Relaxed structures: SrCaAuSi3

One point defect at a time was put into SrCaAuSi3: Ca vacancy; Sr-on-Ca antisite; Ca-on-Sr antisite. The perfect cell has 24 atoms. Its lattice was held, and the atoms relaxed.

A neutral Ca vacancy in SrCaAuSi3 (Fmmm), 24-atom cell, relaxed in r2SCAN:
{"group": "C222", "cell": {"a": 9.058, "b": 14.347, "c": 8.293}, "sites": [["Au", "8l", 0.2412, 0.4177, 0.2521], ["Ca", "2b", 0, 0.5, 0], ["Ca", "2c", 0, 0.5, 0.5], ["Ca", "2d", 0, 0, 0.5], ["Si", "8l", 0.2457, 0.3325, 0.9957], ["Si", "8l", 0.2461, 0.4148, 0.7525], ["Si", "8l", 0.2479, 0.3329, 0.5078], ["Sr", "8l", 0.003, 0.2443, 0.2482]]}

A neutral Ca vacancy in SrCaAuSi3 (Fmmm), 24-atom cell, relaxed in PBEsol:
{"group": "C222", "cell": {"a": 8.902, "b": 14.287, "c": 8.255}, "sites": [["Au", "8l", 0.2424, 0.4177, 0.2521], ["Ca", "2b", 0, 0.5, 0], ["Ca", "2c", 0, 0.5, 0.5], ["Ca", "2d", 0, 0, 0.5], ["Si", "8l", 0.2466, 0.3327, 0.9967], ["Si", "8l", 0.247, 0.415, 0.7527], ["Si", "8l", 0.2482, 0.333, 0.5073], ["Sr", "8l", 0.0023, 0.2452, 0.2485]]}

A neutral Ca vacancy in SrCaAuSi3 (Fmmm), 24-atom cell, relaxed in r2SCAN+SOC:
{"group": "C222", "cell": {"a": 9.066, "b": 14.322, "c": 8.277}, "sites": [["Au", "8l", 0.241, 0.4176, 0.2523], ["Ca", "2b", 0, 0.5, 0], ["Ca", "2c", 0, 0.5, 0.5], ["Ca", "2d", 0, 0, 0.5], ["Si", "8l", 0.2458, 0.3328, 0.9964], ["Si", "8l", 0.2465, 0.4153, 0.7527], ["Si", "8l", 0.248, 0.3331, 0.5076], ["Sr", "8l", 0.0028, 0.2443, 0.248]]}

A neutral Sr-on-Ca antisite in SrCaAuSi3 (Fmmm), 24-atom cell, relaxed in r2SCAN:
{"group": "C222", "cell": {"a": 9.058, "b": 14.347, "c": 8.293}, "sites": [["Au", "8l", 0.2456, 0.4177, 0.2514], ["Ca", "2b", 0, 0.5, 0], ["Ca", "2c", 0, 0.5, 0.5], ["Ca", "2d", 0, 0, 0.5], ["Si", "8l", 0.2469, 0.414, 0.7494], ["Si", "8l", 0.2471, 0.3323, 0.9958], ["Si", "8l", 0.2494, 0.3324, 0.5045], ["Sr", "2a", 0, 0, 0], ["Sr", "8l", 0.001, 0.2489, 0.7499]]}

A neutral Sr-on-Ca antisite in SrCaAuSi3 (Fmmm), 24-atom cell, relaxed in PBEsol:
{"group": "C222", "cell": {"a": 8.902, "b": 14.287, "c": 8.255}, "sites": [["Au", "8l", 0.2454, 0.4178, 0.2515], ["Ca", "2b", 0, 0.5, 0], ["Ca", "2c", 0, 0.5, 0.5], ["Ca", "2d", 0, 0, 0.5], ["Si", "8l", 0.2468, 0.4141, 0.7496], ["Si", "8l", 0.2469, 0.3325, 0.9965], ["Si", "8l", 0.2492, 0.3325, 0.504], ["Sr", "2a", 0, 0, 0], ["Sr", "8l", 0.0015, 0.2487, 0.7499]]}

A neutral Sr-on-Ca antisite in SrCaAuSi3 (Fmmm), 24-atom cell, relaxed in r2SCAN+SOC:
{"group": "C222", "cell": {"a": 9.066, "b": 14.322, "c": 8.277}, "sites": [["Au", "8l", 0.2456, 0.4177, 0.2514], ["Ca", "2b", 0, 0.5, 0], ["Ca", "2c", 0, 0.5, 0.5], ["Ca", "2d", 0, 0, 0.5], ["Si", "8l", 0.2469, 0.4143, 0.7494], ["Si", "8l", 0.247, 0.3325, 0.9963], ["Si", "8l", 0.2494, 0.3326, 0.5041], ["Sr", "2a", 0, 0, 0], ["Sr", "8l", 0.0009, 0.2489, 0.7498]]}

A neutral Ca-on-Sr antisite in SrCaAuSi3 (Fmmm), 24-atom cell, relaxed in r2SCAN:
{"group": "Amm2", "cell": {"a": 8.293, "b": 14.347, "c": 9.058}, "sites": [["Au", "4d", 0, 0.1678, 0.4986], ["Au", "4e", 0.5, 0.1674, 0.0043], ["Ca", "2b", 0.5, 0, 0.2514], ["Ca", "8f", 0.2507, 0.2498, 0.7499], ["Si", "4d", 0, 0.1641, 0.0014], ["Si", "4e", 0.5, 0.1643, 0.4958], ["Si", "8f", 0.2468, 0.0824, 0.0033], ["Si", "8f", 0.2553, 0.0824, 0.4966], ["Sr", "2a", 0, 0, 0.2494], ["Sr", "2a", 0, 0, 0.751], ["Sr", "2b", 0.5, 0, 0.7488]]}

A neutral Ca-on-Sr antisite in SrCaAuSi3 (Fmmm), 24-atom cell, relaxed in PBEsol:
{"group": "Amm2", "cell": {"a": 8.255, "b": 14.287, "c": 8.902}, "sites": [["Au", "4d", 0, 0.1679, 0.4985], ["Au", "4e", 0.5, 0.1675, 0.0046], ["Ca", "2b", 0.5, 0, 0.2518], ["Ca", "8f", 0.2505, 0.2494, 0.75], ["Si", "4d", 0, 0.1642, 0.0017], ["Si", "4e", 0.5, 0.1644, 0.4952], ["Si", "8f", 0.2473, 0.0825, 0.0033], ["Si", "8f", 0.2546, 0.0826, 0.4967], ["Sr", "2a", 0, 0, 0.2488], ["Sr", "2a", 0, 0, 0.7516], ["Sr", "2b", 0.5, 0, 0.7482]]}

A neutral Ca-on-Sr antisite in SrCaAuSi3 (Fmmm), 24-atom cell, relaxed in r2SCAN+SOC:
{"group": "Amm2", "cell": {"a": 8.277, "b": 14.322, "c": 9.066}, "sites": [["Au", "4d", 0, 0.1678, 0.4986], ["Au", "4e", 0.5, 0.1674, 0.0042], ["Ca", "2b", 0.5, 0, 0.2512], ["Ca", "8f", 0.2506, 0.2498, 0.7499], ["Si", "4d", 0, 0.1644, 0.0013], ["Si", "4e", 0.5, 0.1645, 0.4959], ["Si", "8f", 0.2473, 0.0826, 0.0033], ["Si", "8f", 0.2548, 0.0826, 0.4966], ["Sr", "2a", 0, 0, 0.2494], ["Sr", "2a", 0, 0, 0.751], ["Sr", "2b", 0.5, 0, 0.7489]]}
